Relaxed structures: In2Al2As3Sb

In In2Al2As3Sb, one As atom in 12 (site 3 of 3) was replaced by P, Se or Te. All runs used one cell of 32 atoms, in which the atoms and the lattice relaxed.

In2Al2As3Sb (Pmm2), relaxed in r2SCAN+D4:
{"group": "Pmm2", "cell": {"a": 4.218, "b": 4.243, "c": 11.972}, "sites": [["Al", "1a", 0, 0, 0.5138], ["Al", "1a", 0, 0, 0.9953], ["As", "1b", 0, 0.5, 0.8864], ["As", "1c", 0.5, 0, 0.105], ["As", "1c", 0.5, 0, 0.6247], ["In", "1d", 0.5, 0.5, 0.2352], ["In", "1d", 0.5, 0.5, 0.7553], ["Sb", "1b", 0, 0.5, 0.3843]]}

P substituting for As (site 3 of 3) in In2Al2As3Sb (Pmm2), 1 in 12, relaxed in r2SCAN:
{"group": "Fmm2", "cell": {"a": 8.493, "b": 16.901, "c": 23.974}, "sites": [["Al", "8b", 0.25, 0.25, 0.0073], ["Al", "8b", 0.25, 0.25, 0.2476], ["Al", "8d", 0.2442, 0, 0.7462], ["Al", "8d", 0.2499, 0, 0.007], ["As", "4a", 0, 0, 0.1934], ["As", "8c", 0, 0.2495, 0.6931], ["As", "16e", 0.2489, 0.1246, 0.5629], ["As", "16e", 0.249, 0.1246, 0.802], ["In", "8c", 0, 0.1225, 0.6292], ["In", "8c", 0, 0.1244, 0.367], ["In", "8c", 0, 0.1249, 0.1277], ["In", "8c", 0, 0.1252, 0.8677], ["P", "4a", 0, 0, 0.6932], ["Sb", "4a", 0, 0, 0.4421], ["Sb", "4a", 0, 0, 0.9421], ["Sb", "8c", 0, 0.2496, 0.4421]]}

P substituting for As (site 3 of 3) in In2Al2As3Sb (Pmm2), 1 in 12, relaxed in PBEsol:
{"group": "Fmm2", "cell": {"a": 8.476, "b": 16.868, "c": 23.857}, "sites": [["Al", "8b", 0.25, 0.25, 0.0073], ["Al", "8b", 0.25, 0.25, 0.2476], ["Al", "8d", 0.2438, 0, 0.7461], ["Al", "8d", 0.2499, 0, 0.007], ["As", "4a", 0, 0, 0.1935], ["As", "8c", 0, 0.2495, 0.693], ["As", "16e", 0.2488, 0.1246, 0.563], ["As", "16e", 0.249, 0.1245, 0.8021], ["In", "8c", 0, 0.1224, 0.6293], ["In", "8c", 0, 0.1243, 0.3669], ["In", "8c", 0, 0.1249, 0.1277], ["In", "8c", 0, 0.1253, 0.8676], ["P", "4a", 0, 0, 0.6931], ["Sb", "4a", 0, 0, 0.442], ["Sb", "4a", 0, 0, 0.942], ["Sb", "8c", 0, 0.2495, 0.4419]]}

P substituting for As (site 3 of 3) in In2Al2As3Sb (Pmm2), 1 in 12, relaxed in r2SCAN+D4:
{"group": "Fmm2", "cell": {"a": 8.465, "b": 16.846, "c": 23.886}, "sites": [["Al", "8b", 0.25, 0.25, 0.2524], ["Al", "8b", 0.25, 0.25, 0.4927], ["Al", "8d", 0.2442, 0, 0.7538], ["Al", "8d", 0.2499, 0, 0.493], ["As", "4a", 0, 0, 0.3065], ["As", "8c", 0, 0.2495, 0.8069], ["As", "16e", 0.2489, 0.1246, 0.9371], ["As", "16e", 0.249, 0.1246, 0.6981], ["In", "8c", 0, 0.1224, 0.8707], ["In", "8c", 0, 0.1244, 0.1331], ["In", "8c", 0, 0.1249, 0.3723], ["In", "8c", 0, 0.1252, 0.6324], ["P", "4a", 0, 0, 0.8068], ["Sb", "4a", 0, 0, 0.0579], ["Sb", "4a", 0, 0, 0.5579], ["Sb", "8c", 0, 0.2496, 0.0579]]}

Se substituting for As (site 3 of 3) in In2Al2As3Sb (Pmm2), 1 in 12, relaxed in r2SCAN:
{"group": "Fmm2", "cell": {"a": 8.57, "b": 16.961, "c": 24.079}, "sites": [["Al", "8b", 0.25, 0.25, 0.252], ["Al", "8b", 0.25, 0.25, 0.4933], ["Al", "8d", 0.243, 0, 0.251], ["Al", "8d", 0.2494, 0, 0.9935], ["As", "4a", 0, 0, 0.3072], ["As", "8c", 0, 0.25, 0.8057], ["As", "16e", 0.2479, 0.1247, 0.4378], ["As", "16e", 0.2492, 0.1249, 0.6973], ["In", "8c", 0, 0.1247, 0.632], ["In", "8c", 0, 0.1251, 0.1326], ["In", "8c", 0, 0.1257, 0.3721], ["In", "8c", 0, 0.1306, 0.8754], ["Sb", "4a", 0, 0, 0.0579], ["Sb", "4a", 0, 0, 0.5573], ["Sb", "8c", 0, 0.2499, 0.0576], ["Se", "4a", 0, 0, 0.8064]]}

Se substituting for As (site 3 of 3) in In2Al2As3Sb (Pmm2), 1 in 12, relaxed in PBEsol:
{"group": "Fmm2", "cell": {"a": 8.553, "b": 16.938, "c": 23.947}, "sites": [["Al", "8b", 0.25, 0.25, 0.2519], ["Al", "8b", 0.25, 0.25, 0.4933], ["Al", "8d", 0.2435, 0, 0.2511], ["Al", "8d", 0.2493, 0, 0.9934], ["As", "4a", 0, 0, 0.3074], ["As", "8c", 0, 0.25, 0.8057], ["As", "16e", 0.2478, 0.1247, 0.4377], ["As", "16e", 0.2489, 0.1249, 0.6972], ["In", "8c", 0, 0.1247, 0.6319], ["In", "8c", 0, 0.1249, 0.1328], ["In", "8c", 0, 0.1259, 0.3721], ["In", "8c", 0, 0.1305, 0.8753], ["Sb", "4a", 0, 0, 0.0581], ["Sb", "4a", 0, 0, 0.5573], ["Sb", "8c", 0, 0.2497, 0.0578], ["Se", "4a", 0, 0, 0.8067]]}

Se substituting for As (site 3 of 3) in In2Al2As3Sb (Pmm2), 1 in 12, relaxed in r2SCAN+D4:
{"group": "Fmm2", "cell": {"a": 8.543, "b": 16.871, "c": 23.996}, "sites": [["Al", "8b", 0.25, 0.25, 0.252], ["Al", "8b", 0.25, 0.25, 0.4933], ["Al", "8d", 0.2431, 0, 0.2511], ["Al", "8d", 0.2495, 0, 0.9935], ["As", "4a", 0, 0, 0.3071], ["As", "8c", 0, 0.2499, 0.8056], ["As", "16e", 0.2479, 0.1247, 0.4378], ["As", "16e", 0.2492, 0.1249, 0.6974], ["In", "8c", 0, 0.1247, 0.6321], ["In", "8c", 0, 0.125, 0.1328], ["In", "8c", 0, 0.1257, 0.3722], ["In", "8c", 0, 0.1308, 0.8755], ["Sb", "4a", 0, 0, 0.0578], ["Sb", "4a", 0, 0, 0.5572], ["Sb", "8c", 0, 0.2498, 0.0575], ["Se", "4a", 0, 0, 0.8065]]}

Te substituting for As (site 3 of 3) in In2Al2As3Sb (Pmm2), 1 in 12, relaxed in r2SCAN:
{"group": "Fmm2", "cell": {"a": 8.625, "b": 16.935, "c": 24.249}, "sites": [["Al", "8b", 0.25, 0.25, 0.2521], ["Al", "8b", 0.25, 0.25, 0.4945], ["Al", "8d", 0.2317, 0, 0.2473], ["Al", "8d", 0.25, 0, 0.9937], ["As", "4a", 0, 0, 0.3072], ["As", "8c", 0, 0.249, 0.3053], ["As", "16e", 0.2455, 0.1255, 0.4387], ["As", "16e", 0.2489, 0.1259, 0.196], ["In", "8c", 0, 0.1242, 0.6322], ["In", "8c", 0, 0.1253, 0.1315], ["In", "8c", 0, 0.1257, 0.3725], ["In", "8c", 0, 0.1377, 0.8796], ["Sb", "4a", 0, 0, 0.0569], ["Sb", "4a", 0, 0, 0.5569], ["Sb", "8c", 0, 0.2496, 0.5576], ["Te", "4a", 0, 0, 0.808]]}

Te substituting for As (site 3 of 3) in In2Al2As3Sb (Pmm2), 1 in 12, relaxed in PBEsol:
{"group": "Fmm2", "cell": {"a": 8.585, "b": 16.966, "c": 24.096}, "sites": [["Al", "8b", 0.25, 0.25, 0.2519], ["Al", "8b", 0.25, 0.25, 0.4944], ["Al", "8d", 0.232, 0, 0.2473], ["Al", "8d", 0.2495, 0, 0.9935], ["As", "4a", 0, 0, 0.3078], ["As", "8c", 0, 0.2492, 0.3054], ["As", "16e", 0.2454, 0.1255, 0.4388], ["As", "16e", 0.2492, 0.126, 0.1959], ["In", "8c", 0, 0.124, 0.6319], ["In", "8c", 0, 0.1254, 0.1315], ["In", "8c", 0, 0.126, 0.3722], ["In", "8c", 0, 0.1372, 0.8792], ["Sb", "4a", 0, 0, 0.0575], ["Sb", "4a", 0, 0, 0.557], ["Sb", "8c", 0, 0.2496, 0.558], ["Te", "4a", 0, 0, 0.8082]]}

Te substituting for As (site 3 of 3) in In2Al2As3Sb (Pmm2), 1 in 12, relaxed in r2SCAN+D4:
{"group": "Fmm2", "cell": {"a": 8.598, "b": 16.872, "c": 24.15}, "sites": [["Al", "8b", 0.25, 0.25, 0.2521], ["Al", "8b", 0.25, 0.25, 0.4945], ["Al", "8d", 0.2318, 0, 0.2474], ["Al", "8d", 0.25, 0, 0.4936], ["As", "4a", 0, 0, 0.3072], ["As", "8c", 0, 0.249, 0.3052], ["As", "16e", 0.2454, 0.1255, 0.4387], ["As", "16e", 0.2489, 0.126, 0.196], ["In", "8c", 0, 0.1242, 0.6323], ["In", "8c", 0, 0.1253, 0.1315], ["In", "8c", 0, 0.1257, 0.3724], ["In", "8c", 0, 0.1377, 0.8796], ["Sb", "4a", 0, 0, 0.0568], ["Sb", "4a", 0, 0, 0.5569], ["Sb", "8c", 0, 0.2496, 0.5576], ["Te", "4a", 0, 0, 0.808]]}
